Relaxed structures: Hf2TaS4Se2

In Hf2TaS4Se2, one S atom in 16 (site 2 of 2) was replaced by P, Cl or Sb. All runs used one cell of 36 atoms, in which the atoms and the lattice relaxed.

P substituting for S (site 2 of 2) in Hf2TaS4Se2 (P-3m1), 1 in 16, relaxed in r2SCAN+D3(BJ):
{"group": "P3m1", "cell": {"a": 7.162, "c": 17.803}, "sites": [["Hf", "1b", "1/3", "2/3", 0.1656], ["Hf", "1b", "1/3", "2/3", 0.8369], ["Hf", "3d", 0.3293, 0.1647, 0.1669], ["Hf", "3d", 0.3334, 0.1667, 0.8368], ["P", "1a", 0, 0, 0.2525], ["S", "1a", 0, 0, 0.9179], ["S", "1c", "2/3", "1/3", 0.0852], ["S", "1c", "2/3", "1/3", 0.7542], ["S", "3d", 0.0018, 0.5009, 0.2484], ["S", "3d", 0.1667, 0.3333, 0.7542], ["S", "3d", 0.1674, 0.3348, 0.0839], ["S", "3d", 0.5, 0.0001, 0.9179], ["Se", "1a", 0, 0, 0.5867], ["Se", "1c", "2/3", "1/3", 0.4081], ["Se", "3d", 0.0011, 0.5005, 0.5864], ["Se", "3d", 0.1654, 0.3308, 0.4074], ["Ta", "1b", "1/3", "2/3", 0.4962], ["Ta", "3d", 0.3332, 0.1666, 0.497]]}

P substituting for S (site 2 of 2) in Hf2TaS4Se2 (P-3m1), 1 in 16, relaxed in rVV10:
{"group": "P3m1", "cell": {"a": 7.248, "c": 17.845}, "sites": [["Hf", "1b", "1/3", "2/3", 0.1645], ["Hf", "1b", "1/3", "2/3", 0.8373], ["Hf", "3d", 0.329, 0.1645, 0.1658], ["Hf", "3d", 0.3334, 0.1667, 0.8372], ["P", "1a", 0, 0, 0.2521], ["S", "1a", 0, 0, 0.9191], ["S", "1c", "2/3", "1/3", 0.0833], ["S", "1c", "2/3", "1/3", 0.7537], ["S", "3d", 0.0017, 0.5009, 0.2482], ["S", "3d", 0.1667, 0.3333, 0.7538], ["S", "3d", 0.1675, 0.335, 0.082], ["S", "3d", 0.5, 0.0001, 0.9191], ["Se", "1a", 0, 0, 0.5891], ["Se", "1c", "2/3", "1/3", 0.407], ["Se", "3d", 0.001, 0.5005, 0.5889], ["Se", "3d", 0.1655, 0.331, 0.4063], ["Ta", "1b", "1/3", "2/3", 0.497], ["Ta", "3d", 0.3332, 0.1666, 0.4977]]}

Cl substituting for S (site 2 of 2) in Hf2TaS4Se2 (P-3m1), 1 in 16, relaxed in r2SCAN+D3(BJ):
{"group": "P3m1", "cell": {"a": 7.146, "c": 18.078}, "sites": [["Cl", "1a", 0, 0, 0.2478], ["Hf", "1b", "1/3", "2/3", 0.1635], ["Hf", "1b", "1/3", "2/3", 0.8361], ["Hf", "3d", 0.3333, 0.1666, 0.8361], ["Hf", "3d", 0.3434, 0.1717, 0.1611], ["S", "1a", 0, 0, 0.9169], ["S", "1c", "2/3", "1/3", 0.0787], ["S", "1c", "2/3", "1/3", 0.7551], ["S", "3d", 0.0001, 0.5001, 0.917], ["S", "3d", 0.1652, 0.3304, 0.0832], ["S", "3d", 0.1667, 0.3333, 0.7551], ["S", "3d", 0.5011, 0.0023, 0.2444], ["Se", "1a", 0, 0, 0.589], ["Se", "1c", "2/3", "1/3", 0.4127], ["Se", "3d", 0.0001, 0.5, 0.5891], ["Se", "3d", 0.1668, 0.3335, 0.4128], ["Ta", "1b", "1/3", "2/3", 0.5009], ["Ta", "3d", 0.3338, 0.1669, 0.5011]]}

Cl substituting for S (site 2 of 2) in Hf2TaS4Se2 (P-3m1), 1 in 16, relaxed in rVV10:
{"group": "P3m1", "cell": {"a": 7.232, "c": 18.058}, "sites": [["Cl", "1a", 0, 0, 0.2488], ["Hf", "1b", "1/3", "2/3", 0.1632], ["Hf", "1b", "1/3", "2/3", 0.8365], ["Hf", "3d", 0.3332, 0.1666, 0.8366], ["Hf", "3d", 0.3439, 0.1719, 0.1606], ["S", "1a", 0, 0, 0.9184], ["S", "1c", "2/3", "1/3", 0.0771], ["S", "1c", "2/3", "1/3", 0.7543], ["S", "3d", 0.0002, 0.5001, 0.9185], ["S", "3d", 0.1652, 0.3304, 0.0818], ["S", "3d", 0.1667, 0.3333, 0.7543], ["S", "3d", 0.5012, 0.0023, 0.2452], ["Se", "1a", 0, 0, 0.5909], ["Se", "1c", "2/3", "1/3", 0.4106], ["Se", "3d", 0.0001, 0.5, 0.5911], ["Se", "3d", 0.1668, 0.3336, 0.4107], ["Ta", "1b", "1/3", "2/3", 0.5008], ["Ta", "3d", 0.334, 0.167, 0.501]]}

Sb substituting for S (site 2 of 2) in Hf2TaS4Se2 (P-3m1), 1 in 16, relaxed in r2SCAN+D3(BJ):
{"group": "P3m1", "cell": {"a": 7.166, "c": 18.156}, "sites": [["Hf", "1b", "1/3", "2/3", 0.1627], ["Hf", "1b", "1/3", "2/3", 0.8357], ["Hf", "3d", 0.3333, 0.1667, 0.8358], ["Hf", "3d", 0.3371, 0.1686, 0.1583], ["S", "1a", 0, 0, 0.9157], ["S", "1c", "2/3", "1/3", 0.0786], ["S", "1c", "2/3", "1/3", 0.7552], ["S", "3d", 0.0001, 0.5001, 0.9156], ["S", "3d", 0.1666, 0.3333, 0.7551], ["S", "3d", 0.1673, 0.3346, 0.0805], ["S", "3d", 0.5001, 0.0002, 0.2415], ["Sb", "1a", 0, 0, 0.268], ["Se", "1a", 0, 0, 0.5896], ["Se", "1c", "2/3", "1/3", 0.414], ["Se", "3d", 0.0004, 0.5002, 0.5897], ["Se", "3d", 0.1659, 0.3318, 0.4143], ["Ta", "1b", "1/3", "2/3", 0.5027], ["Ta", "3d", 0.3331, 0.1666, 0.5018]]}

Sb substituting for S (site 2 of 2) in Hf2TaS4Se2 (P-3m1), 1 in 16, relaxed in rVV10:
{"group": "P3m1", "cell": {"a": 7.25, "c": 18.202}, "sites": [["Hf", "1b", "1/3", "2/3", 0.162], ["Hf", "1b", "1/3", "2/3", 0.836], ["Hf", "3d", 0.3333, 0.1667, 0.8361], ["Hf", "3d", 0.3371, 0.1686, 0.1564], ["S", "1a", 0, 0, 0.9168], ["S", "1c", "2/3", "1/3", 0.0761], ["S", "1c", "2/3", "1/3", 0.7547], ["S", "3d", 0.0002, 0.5001, 0.9167], ["S", "3d", 0.1666, 0.3332, 0.7546], ["S", "3d", 0.1676, 0.3352, 0.0784], ["S", "3d", 0.5004, 0.0008, 0.241], ["Sb", "1a", 0, 0, 0.2681], ["Se", "1a", 0, 0, 0.5922], ["Se", "1c", "2/3", "1/3", 0.4131], ["Se", "3d", 0, 0.5, 0.5926], ["Se", "3d", 0.1663, 0.3327, 0.4137], ["Ta", "1b", "1/3", "2/3", 0.5043], ["Ta", "3d", 0.3332, 0.1666, 0.5027]]}
